Relaxed structures: Au2Cu3In

Films of Au2Cu3In with (10-10) faces were cut to different thicknesses. Each has the bulk's composition, and bare surfaces. Indices refer to the conventional cell of the ordered crystal (P-62m). On the hexagonal axes of the simpler crystal in which In and Au aren't told apart, (10-10) is of the type {11-20}. The in-plane lattice was held at the bulk's, and all atoms relaxed.

Au2Cu3In (P-62m), relaxed in PBEsol:
{"group": "P-62m", "cell": {"a": 4.907, "c": 4.327}, "sites": [["Au", "2d", "1/3", "2/3", 0.5], ["Cu", "3f", 0, 0.3459, 0], ["In", "1b", 0, 0, 0.5]]}

The (10-10) surface of Au2Cu3In (P-62m), 4.2 Å film, relaxed in r2SCAN:
6
Lattice="4.9466 0 0 0 4.3463 0 0 0 15.918" pbc="T T F"
Au 4.846 2.173 6.487
Cu 3.443 0 6.755
Cu 0.828 0 7.959
In 2.381 2.173 7.959
Cu 3.443 0 9.163
Au 4.846 2.173 9.431

The (10-10) surface of Au2Cu3In (P-62m), 4.2 Å film, relaxed in PBEsol:
6
Lattice="4.9076 0 0 0 4.3258 0 0 0 15.918" pbc="T T F"
Au 4.817 2.163 6.51
Cu 3.41 0 6.755
Cu 0.809 0 7.959
In 2.367 2.163 7.959
Cu 3.41 0 9.163
Au 4.817 2.163 9.408

The (10-10) surface of Au2Cu3In (P-62m), 8.5 Å film, relaxed in r2SCAN:
12
Lattice="4.9466 0 0 0 4.3463 0 0 0 20.1593" pbc="T T F"
Au 4.872 2.173 6.519
Cu 3.549 0 6.961
In 2.379 2.173 7.712
Cu 0.867 0 8.062
Cu 3.239 0 9.455
Au 4.881 2.173 9.453
Cu 0.766 0 10.704
Au 2.407 2.173 10.707
Cu 3.34 0 12.097
In 4.852 2.173 12.447
Cu 1.075 0 13.198
Au 2.399 2.173 13.641

The (10-10) surface of Au2Cu3In (P-62m), 8.5 Å film, relaxed in PBEsol:
12
Lattice="4.9076 0 0 0 4.3258 0 0 0 20.1593" pbc="T T F"
Au 4.847 2.163 6.562
Cu 3.51 0 6.972
In 2.372 2.163 7.764
Cu 0.852 0 8.066
Au 4.834 2.163 9.449
Cu 3.216 0 9.469
Cu 0.762 0 10.69
Au 2.38 2.163 10.71
Cu 3.306 0 12.094
In 4.825 2.163 12.395
Cu 1.056 0 13.187
Au 2.393 2.163 13.597

The (10-10) surface of Au2Cu3In (P-62m), 12.7 Å film, relaxed in r2SCAN:
18
Lattice="4.9466 0 0 0 4.3463 0 0 0 24.4006" pbc="T T F"
Au 4.707 2.173 6.177
In 2.233 2.173 7.255
Cu 3.861 0 7.427
Cu 1.309 0 8.513
Au 4.8 2.173 9.146
Cu 3.446 0 9.785
Au 2.261 2.173 10.633
Cu 0.738 0 10.934
Cu 3.025 0 12.2
In 4.676 2.173 12.2
Cu 0.738 0 13.467
Au 2.261 2.173 13.767
Cu 3.446 0 14.616
Au 4.8 2.173 15.255
Cu 1.309 0 15.888
Cu 3.861 0 16.973
In 2.233 2.173 17.145
Au 4.707 2.173 18.223

The (10-10) surface of Au2Cu3In (P-62m), 12.7 Å film, relaxed in PBEsol (doubtful: this method may have relaxed the cell to another structure than the given one):
18
Lattice="4.9076 0 0 0 4.3258 0 0 0 24.4006" pbc="T T F"
Au 0.007 2.163 6.526
Cu 3.634 0 7.086
In 2.421 2.163 7.74
Cu 0.98 0 8.158
Au 4.818 2.163 9.374
Cu 3.236 0 9.559
Au 2.333 2.163 10.742
Cu 0.739 0 10.8
Cu 3.066 0 12.2
In 4.766 2.163 12.2
Cu 0.739 0 13.6
Au 2.333 2.163 13.659
Cu 3.236 0 14.841
Au 4.818 2.163 15.027
Cu 0.98 0 16.243
In 2.421 2.163 16.661
Cu 3.634 0 17.315
Au 0.007 2.163 17.874

The (10-10) surface of Au2Cu3In (P-62m), 17.0 Å film, relaxed in r2SCAN:
24
Lattice="4.9466 0 0 0 4.3463 0 0 0 28.6419" pbc="T T F"
Au 4.575 2.173 6.092
In 2.126 2.173 7.186
Cu 3.863 0 7.537
Cu 1.541 0 8.8
Au 4.831 2.173 8.973
Cu 3.763 0 10.008
Au 2.306 2.173 10.435
Cu 1.021 0 11.246
In 4.678 2.173 12.045
Cu 3.204 0 12.412
Au 2.162 2.173 13.548
Cu 0.555 0 13.712
Cu 3.028 0 14.93
Au 4.635 2.173 15.094
Cu 0.731 0 16.23
In 2.205 2.173 16.597
Cu 3.495 0 17.396
Au 4.779 2.173 18.207
Cu 1.29 0 18.634
Au 2.358 2.173 19.669
Cu 4.015 0 19.842
Cu 1.39 0 21.105
In 4.599 2.173 21.456
Au 2.101 2.173 22.55

The (10-10) surface of Au2Cu3In (P-62m), 17.0 Å film, relaxed in PBEsol:
24
Lattice="4.9076 0 0 0 4.3258 0 0 0 28.6419" pbc="T T F"
Au 4.598 2.163 6.176
In 2.164 2.163 7.29
Cu 3.907 0 7.584
Cu 1.502 0 8.825
Au 4.778 2.163 9.033
Cu 3.703 0 10.034
Au 2.271 2.163 10.477
Cu 0.985 0 11.254
In 4.626 2.163 12.069
Cu 3.152 0 12.422
Au 2.129 2.163 13.559
Cu 0.539 0 13.714
Cu 2.993 0 14.928
Au 4.582 2.163 15.083
Cu 0.699 0 16.22
In 2.172 2.163 16.573
Cu 3.439 0 17.388
Au 4.725 2.163 18.165
Cu 1.249 0 18.608
Au 2.324 2.163 19.609
Cu 3.956 0 19.817
Cu 1.454 0 21.058
In 4.618 2.163 21.352
Au 2.144 2.163 22.465
